PbGe6Si (P3m1)

PbGe6Si was derived from SnGe6Si (P3m1; itself made from Ge by substitution) by replacing Sn by Pb.

Method
We optimised the atoms and lattice with plane-wave r2SCAN in our DFT code, keeping the symmetry. For comparison we relaxed it with PBEsol (our DFT code).

Computing times, on virtual CPUs of a shared AMD EPYC server
Method | k-points | One run
r2SCAN (our DFT code) | 11×11×3 | 68 s on 1 CPU
PBEsol (our DFT code) | 11×11×3 | 47 s on 1 CPU
MS2 (VASP) | 11×11×3 | not given
mBEEF (VASP) | 11×11×3 | not given
HISS (our DFT code) | 6×6×2 | 71 s on 2 CPUs
HSE06 (our DFT code) | 10×10×3 | 74 s on 8 CPUs
One run is the wall time to compute the 8-atom cell from scratch, at fixed geometry with those k-points, plus any analysis of its bands, orbitals and charges, which differs between methods.

For the thermal conductivity, force constants were fitted to randomly displaced supercells, with k-meshes of their own, for the phonons' Boltzmann equation with three-phonon, four-phonon and isotope scattering. The crystal is perfect, ordered and at its 0 K volume, and conduction and scattering by electrons are left out. With r2SCAN or PBEsol, half of about 90 measured crystals came within a fifth and nine in ten within a factor of 2, not counting the softest and most anharmonic, for which no value is given. Where a gap was too narrow for Born charges, long-range dipole forces are left out, which in tests changed a value by up to about 10%. A random alloy can conduct several times less than an ordered one, and tens of times less if its masses differ widely. A learned potential lacks long-range dipole forces, and is typically 10 to 25% from DFT.

Structure
Trigonal, P3m1 (No. 156), with a = 4.083 Å, c = 13.559 Å
Si 1b (1/3, 2/3, 0.3599)
Ge 1a (0, 0, 0.4142), 1a (0, 0, 0.5960), 1a (0, 0, 0.8975), 1a (0, 0, 0.0770), 1c (2/3, 1/3, 0.6549), 1c (2/3, 1/3, 0.8384)
Pb 1b (1/3, 2/3, 0.1619)

Stability
At 0 K, r2SCAN finds no imaginary vibration at the zone centre, though PBEsol finds a vibration that is very soft or unstable. In r2SCAN it is unstable against its elements.

Properties
Property | Method and value
Formation energy (eV/atom) | r2SCAN gives 0.140, PBEsol gives 0.144
Volume per atom (Å³) | r2SCAN gives 24.47, PBEsol gives 24.36
Mean lattice thermal conductivity at 300 K (W/(m K)) | r2SCAN gives 14.1
Bulk modulus (GPa) | PBEsol gives 60

It has no band gap in r2SCAN, and the states at the Fermi level are mainly Ge p and Ge s. It has none in HSE06 either. With a new fit of force constants to other supercells, with denser k-meshes, and a denser mesh of phonons, r2SCAN gives a mean lattice thermal conductivity at 300 K of 12.2 W/(m K). The tight-binding model GFN1-xTB has no result, as it failed a test of convergence.